Relaxed structures: PtSeTe

In PtSeTe, one Te atom in 12 was replaced by Br or Sb. All runs used one cell of 36 atoms, in which the atoms and the lattice relaxed.

Br substituting for Te in PtSeTe (C2/m), 1 in 12, relaxed in PBEsol:
36
Lattice="-2.9145 5.8241 -5.5357 -2.9145 -5.8241 -5.5357 -12.2047 0 0.78" pbc="T T T"
Pt -18.022 0.002 -10.284
Te -8.155 0.006 -9.744
Se -11.449 -0.017 -9.141
Pt -7.4 -1.941 -8.094
Pt -7.432 1.934 -8.131
Pt -13.541 -0.005 -7.725
Se -9.515 -1.941 -6.707
Se -9.532 1.937 -6.726
Te -6.675 -3.91 -6.45
Te -6.675 0.027 -6.45
Br -6.627 3.883 -6.399
Se -15.635 -3.888 -6.321
Se -15.635 0.006 -6.321
Se -15.587 3.883 -6.311
Te -12.776 -1.941 -6.055
Te -12.773 1.924 -6.06
Pt -2.925 -1.941 -5.54
Pt -9.02 -3.883 -5.15
Pt -9.02 0.001 -5.15
Pt -9.073 3.883 -5.149
Pt -15.108 1.939 -4.748
Te -5.271 -1.941 -4.242
Te -5.24 1.935 -4.208
Se -2.417 -3.868 -3.966
Se -2.417 -0.014 -3.966
Se -2.363 3.883 -3.964
Te -11.364 -3.871 -3.846
Te -11.364 -0.011 -3.846
Te -11.376 3.883 -3.842
Se -8.495 -1.941 -3.58
Se -8.534 1.959 -3.605
Pt -4.517 0.007 -2.595
Pt -10.59 -1.941 -2.171
Pt -10.626 1.946 -2.19
Se -6.618 0.004 -1.19
Te -9.858 0.018 -0.524

Sb substituting for Te in PtSeTe (C2/m), 1 in 12, relaxed in PBEsol:
36
Lattice="-2.8722 5.8372 -5.5243 -2.8722 -5.8372 -5.5243 -12.1392 0 0.8372" pbc="T T T"
Te -8.098 -0.034 -9.772
Se -11.312 -0.007 -9.057
Pt -7.342 -1.946 -8.082
Pt -7.325 1.939 -8.074
Pt -13.42 0.001 -7.66
Se -9.439 -1.946 -6.663
Se -9.4 1.968 -6.659
Te -6.597 -3.899 -6.423
Te -6.597 0.008 -6.423
Sb -6.602 3.891 -6.398
Se -15.521 -3.887 -6.25
Se -15.521 -0.004 -6.25
Se -15.545 3.891 -6.258
Te -12.676 -1.946 -6.005
Te -12.682 1.951 -6
Pt -2.882 1.946 -5.533
Pt -8.931 -3.898 -5.101
Pt -8.931 0.006 -5.101
Pt -8.935 3.891 -5.086
Pt -15.009 -1.946 -4.685
Te -5.19 -1.946 -4.174
Te -5.225 1.979 -4.248
Se -2.367 -3.896 -3.961
Se -2.367 0.005 -3.961
Se -2.376 3.891 -3.968
Te -11.279 -3.895 -3.804
Te -11.279 0.004 -3.804
Te -11.33 3.891 -3.78
Se -8.442 -1.946 -3.54
Se -8.44 1.953 -3.532
Pt -4.453 0.007 -2.549
Pt -10.555 -1.946 -2.145
Pt -10.548 1.945 -2.135
Se -6.528 -0.022 -1.134
Te -9.81 -0.006 -0.476
Pt -0.01 -0.001 -0.009
